RuPtNiAl (F-43m)

The starting structure is that of RuNiAl2 (Fm-3m), with 1/2 of the Al replaced by Pt in one ordered arrangement.

The geometry is from PBEsol (VASP, 500 eV cutoff) under symmetry constraints. Values from the hybrid HSE06 (our DFT code), the machine-learned potential MACE-MPA-0 and r2SCAN (our DFT code) follow a separate relaxation.

Computing times, on virtual CPUs of a shared AMD EPYC server
Method | k-points | One run
PBEsol (VASP) | 10×10×10 | not given
r2SCAN+SOC (VASP) | 10×10×10 | not given
MVS (VASP) | 10×10×10 | not given
r2SCAN (our DFT code) | 10×10×10 | 18 s on 1 CPU
HSEsol (our DFT code) | 8×8×8 | 64 s on 2 CPUs
HSE06 (our DFT code) | 8×8×8 | 65 s on 2 CPUs
RPA@r2SCAN (VASP) | n/a | not given
MACE-MPA-0 | n/a | under 1 s on 1 CPU
PBEsol+DMFT (w2dynamics) | 18×18×18 | not given
One run is the wall time to compute the 4-atom cell from scratch, at fixed geometry with those k-points, plus any analysis of its bands, orbitals and charges, which differs between methods. The RPA's time for a cell covers about twenty starts of its program, on the primitive cell and several k-meshes, which count as one run. DMFT's k-points and times are for primitive cells, which can have fewer atoms, and one run covers its bands and all the iterations of its loop.

A machine-learned potential finds that this structure, once disturbed, distorts and gains at least 129 meV per atom. The properties listed below are for a state with no moment on Ni. The Fermi velocity is from interpolated bands, which at times puts it 10 to 20% too low. HSE06 tends to make a metal's bands too wide and its moments too large, so a GGA is often nearer to measurement. The density of states is a broadened average over interpolated bands, and can be 20% or more from the value at the Fermi level itself. A review of the runs doubts the density of states, as the average over energy may be far from the value at the Fermi level itself, and can even change the other way.

data_RuPtNiAl
_symmetry_space_group_name_H-M 'F-43m'
_symmetry_Int_Tables_number 216
_cell_length_a 5.974
_cell_length_b 5.974
_cell_length_c 5.974
_cell_angle_alpha 90
_cell_angle_beta 90
_cell_angle_gamma 90
loop_
_atom_site_label
_atom_site_fract_x
_atom_site_fract_y
_atom_site_fract_z
Al1 0.25 0.25 0.25
Ni1 0 0 0
Ru1 0 0 0.5
Pt1 0.25 0.25 0.75

Property | PBEsol | HSE06 | MACE-MPA-0 | r2SCAN
Formation energy (eV/atom) | −0.201 | −0.206 | −0.242 | −0.194
Volume per atom (Å³) | 13.33 | 13.34 | 13.74 | 13.46
Density of states at E_F (states/eV per atom) | 1.44 | 1.08 | n/a | 1.43
Highest phonon at Γ (cm⁻¹) | n/a | 260 | 241 | 267
Mean Fermi velocity (10⁵ m/s) | 1.6 | 2.1 | n/a | 1.6

It has no band gap in PBEsol, and the states at the Fermi level are mainly Ru d, Ni d and Pt d. It has none in HSEsol or HSE06 either. Dynamical mean-field theory (PBEsol+DMFT in w2dynamics; U = 8.5 eV and J = 0.93 eV on Ni d; U = 4.7 eV and J = 0.62 eV on Ru d) describes the paramagnet at 600 K. Such results depend on U and J. The paramagnet is a Fermi liquid. It has a mass enhancement of 1.4 and no large unscreened d moment.

At 0 K, rVV10 in our DFT code finds no imaginary vibration at the zone centre, though r2SCAN finds it unstable against strain. The RPA's numerical error is about 5 meV per atom in a crystal with a clear gap and 15 in one without, or at times three times that, so it doesn't resolve smaller differences. Its formation energies count from magnetic elements whose own energies can be 0.1 to 0.2 eV per atom off. In RPA@r2SCAN (VASP), at the PBEsol geometry and so with some strain energy, this crystal's formation energy from the elements is −0.186 eV/atom.